Triclinic Zn2Hg2SeS3 from first principles

Zn2Hg2SeS3 was modelled from MgCdSe2 (Pc) by replacing 75% of the Se by S in an ordered pattern, then replacing Mg by Zn, then replacing Cd by Hg.

Method
HSE06: hybrid DFT (our DFT code), gave the structure
r2SCAN: meta-GGA DFT (our DFT code), relaxed for itself
SevenNet-0: machine-learned potential, relaxed for itself

Computing times, on virtual CPUs of a shared AMD EPYC server
Method | k-points | One run
HSE06 (our DFT code) | 4×3×3 | 2.1 min on 1 CPU
r2SCAN (our DFT code) | 7×4×4 | 2 min on 1 CPU
r2SCAN+rVV10 (our DFT code) | 7×4×4 | 54 s on 1 CPU
DD-r2SCANH (our DFT code) | 4×2×2 | 82 s on 1 CPU
SevenNet-0 | n/a | under 1 s on 1 CPU
One run is the wall time to compute the 8-atom cell from scratch, at fixed geometry with those k-points, plus any analysis of its bands, orbitals and charges, which differs between methods. One run of DD-r2SCANH (our DFT code) leaves out the run for its permittivity. Semilocal runs correct the energies, forces and stresses of HSE06 (our DFT code) for a coarse k-mesh, and a single run's time leaves them out.

An atom moved by 0.9 Å as the cell relaxed, so its bonds may not be those that it was built with. Spin-orbit coupling is left out of the properties listed below, though the crystal holds Hg. The formation energy's elemental references include the S8 molecule. The HSE06 k-mesh is coarse, which can put its gap about 0.05 eV off.

Structure
The crystal is triclinic (P1). Its primitive cell in POSCAR format:
Zn2Hg2SeS3
1.0
3.9113 0.2418 0.0141
0.4599 7.63 -0.0013
-2.9978 -0.1859 6.3232
Zn S Se Hg
2 3 1 2
Direct
0.9461 0.1231 0.0031
0.0634 0.8644 0.5335
0.2842 0.0985 0.7848
0.9766 0.3946 0.1811
0.9342 0.6435 0.6972
0.3348 0.9044 0.2828
0.1009 0.3602 0.5536
0.3839 0.6115 0.0761

Stability
At 0 K, HSE06 finds no imaginary vibration at the zone centre, though PBEsol in our DFT code finds a vibration that is very soft or unstable.

Properties
Band gap (eV): HSE06 gives 1.58, r2SCAN gives 1.14
Formation energy (eV/atom): HSE06 gives −0.505, r2SCAN gives −0.502, SevenNet-0 gives −0.373
Volume per atom (Å³): HSE06 gives 23.54, r2SCAN gives 23.06, SevenNet-0 gives 24.21
Bulk modulus (GPa): SevenNet-0 gives 37

In HSE06 the gap is direct. PBEsol in our DFT code disagrees on the band gap, giving 0.72 eV. Local-orbital PBEsol in the program SIESTA has no result, as its relaxation didn't settle in 14 steps. The force field Stillinger-Weber has no result, as it relaxes the crystal to another structure.